Relaxed structures: Na2CdSn

One point defect at a time was put into Na2CdSn: Na vacancy; Cd-on-Na antisite; Cd-on-Sn antisite. The perfect cell has 32 atoms. Its lattice was held, and the atoms relaxed.

Na2CdSn (P63/mmc), relaxed in PBEsol (VASP):
{"group": "P6_3/mmc", "cell": {"a": 4.964, "c": 10.012}, "sites": [["Cd", "2b", 0, 0, 0.25], ["Na", "4f", "1/3", "2/3", 0.5816], ["Sn", "2c", "1/3", "2/3", 0.25]]}

A neutral Na vacancy in Na2CdSn (P63/mmc), 32-atom cell, relaxed in PBEsol (VASP):
{"group": "P3m1", "cell": {"a": 9.928, "c": 10.012}, "sites": [["Cd", "1c", "2/3", "1/3", 0.2701], ["Cd", "1c", "2/3", "1/3", 0.7617], ["Cd", "3d", 0.1655, 0.3309, 0.736], ["Cd", "3d", 0.1672, 0.3343, 0.2448], ["Na", "1a", 0, 0, 0.8993], ["Na", "1b", "1/3", "2/3", 0.0832], ["Na", "1b", "1/3", "2/3", 0.4231], ["Na", "3d", 0.0068, 0.5034, 0.9167], ["Na", "3d", 0.2724, 0.1362, 0.4404], ["Na", "3d", 0.3409, 0.1705, 0.0833], ["Na", "3d", 0.5092, 0.0183, 0.5754], ["Sn", "1a", 0, 0, 0.2228], ["Sn", "1b", "1/3", "2/3", 0.746], ["Sn", "3d", 0.3345, 0.1673, 0.7544], ["Sn", "3d", 0.5006, 0.0012, 0.2529]]}

A neutral Cd-on-Na antisite in Na2CdSn (P63/mmc), 32-atom cell, relaxed in PBEsol (VASP):
{"group": "P3m1", "cell": {"a": 9.928, "c": 10.012}, "sites": [["Cd", "1a", 0, 0, 0.5846], ["Cd", "1c", "2/3", "1/3", 0.2512], ["Cd", "1c", "2/3", "1/3", 0.7714], ["Cd", "3d", 0.1656, 0.3312, 0.7393], ["Cd", "3d", 0.1673, 0.3345, 0.248], ["Na", "1a", 0, 0, 0.9141], ["Na", "1b", "1/3", "2/3", 0.0829], ["Na", "1b", "1/3", "2/3", 0.4195], ["Na", "3d", 0.0059, 0.5029, 0.9173], ["Na", "3d", 0.3267, 0.1634, 0.4219], ["Na", "3d", 0.337, 0.1685, 0.0821], ["Na", "3d", 0.5032, 0.0065, 0.5802], ["Sn", "1a", 0, 0, 0.2702], ["Sn", "1b", "1/3", "2/3", 0.7461], ["Sn", "3d", 0.3323, 0.1661, 0.7485], ["Sn", "3d", 0.5001, 0.0003, 0.2493]]}

A neutral Cd-on-Sn antisite in Na2CdSn (P63/mmc), 32-atom cell, relaxed in PBEsol (VASP):
{"group": "P-6m2", "cell": {"a": 9.928, "c": 10.012}, "sites": [["Cd", "1b", 0, 0, 0.5], ["Cd", "1c", "1/3", "2/3", 0], ["Cd", "1d", "1/3", "2/3", 0.5], ["Cd", "3j", 0.333, 0.1665, 0], ["Cd", "3k", 0.329, 0.1645, 0.5], ["Na", "2g", 0, 0, 0.1701], ["Na", "2i", "2/3", "1/3", 0.3305], ["Na", "6n", 0.0017, 0.5009, 0.1701], ["Na", "6n", 0.1655, 0.331, 0.3304], ["Sn", "1e", "2/3", "1/3", 0], ["Sn", "3j", 0.1669, 0.3338, 0], ["Sn", "3k", 0.5001, 0.0002, 0.5]]}
